Relaxed structures: In2GaAlO6

A uniaxial stress strained In2GaAlO6 along [0001]. Positive strain is tensile. The atoms and the rest of the lattice relaxed, so that the only stress is the imposed one.

In2GaAlO6 (R3), +0.75% uniaxial strain along [0001], relaxed in PBE (VASP):
{"group": "R3", "cell": {"a": 5.223, "c": 14.337}, "sites": [["Al", "3a", 0, 0, 0.8464], ["Ga", "3a", 0, 0, 0.1503], ["In", "3a", 0, 0, 0.3609], ["In", "3a", 0, 0, 0.6354], ["O", "9b", 0.019, 0.3023, 0.7577], ["O", "9b", 0.0468, 0.704, 0.9113]]}

In2GaAlO6 (R3), +1.5% uniaxial strain along [0001], relaxed in PBE (VASP):
{"group": "R3", "cell": {"a": 5.214, "c": 14.443}, "sites": [["Al", "3a", 0, 0, 0.8461], ["Ga", "3a", 0, 0, 0.1507], ["In", "3a", 0, 0, 0.3606], ["In", "3a", 0, 0, 0.6358], ["O", "9b", 0.019, 0.3025, 0.7578], ["O", "9b", 0.0467, 0.704, 0.9111]]}

In2GaAlO6 (R3), +2.25% uniaxial strain along [0001], relaxed in PBE (VASP):
{"group": "R3", "cell": {"a": 5.206, "c": 14.55}, "sites": [["Al", "3a", 0, 0, 0.1542], ["Ga", "3a", 0, 0, 0.8489], ["In", "3a", 0, 0, 0.3638], ["In", "3a", 0, 0, 0.6396], ["O", "9b", 0.0092, 0.6293, 0.4224], ["O", "9b", 0.0497, 0.364, 0.9088]]}

In2GaAlO6 (R3), +2.25% uniaxial strain along [0001], other dimensions held, relaxed in PBE (VASP):
{"group": "R3", "cell": {"a": 5.232, "c": 14.55}, "sites": [["Al", "3a", 0, 0, 0.846], ["Ga", "3a", 0, 0, 0.151], ["In", "3a", 0, 0, 0.3606], ["In", "3a", 0, 0, 0.636], ["O", "9b", 0.0189, 0.3025, 0.7579], ["O", "9b", 0.0464, 0.7036, 0.9109]]}
